Relaxed structures: MnS2

The crystal structure of MnS2 was changed from Pnnm to pyrite or Fd-3m. The composition was held, and the atoms and the lattice relaxed within each structure's symmetry.

MnS2 (Pnnm), spin-polarized, not the ground state, relaxed in PBEsol (VASP):
{"group": "Pnnm", "cell": {"a": 4.626, "b": 5.476, "c": 3.177}, "sites": [["Mn", "2a", 0, 0, 0], ["S", "4g", 0.1952, 0.3676, 0]]}

MnS2 (Pa-3), spin-polarized, relaxed in PBEsol (VASP):
{"group": "Pa-3", "cell": {"a": 5.437}, "sites": [["Mn", "4a", 0, 0, 0], ["S", "8c", 0.1195, 0.6195, 0.8805]]}

MnS2 (Fd-3m), spin-polarized, relaxed in PBEsol (VASP):
{"group": "Fd-3m", "origin": 2, "cell": {"a": 9.342}, "sites": [["Mn", "16d", 0, 0, 0.5], ["S", "32e", 0.0037, 0.0037, 0.7463]]}
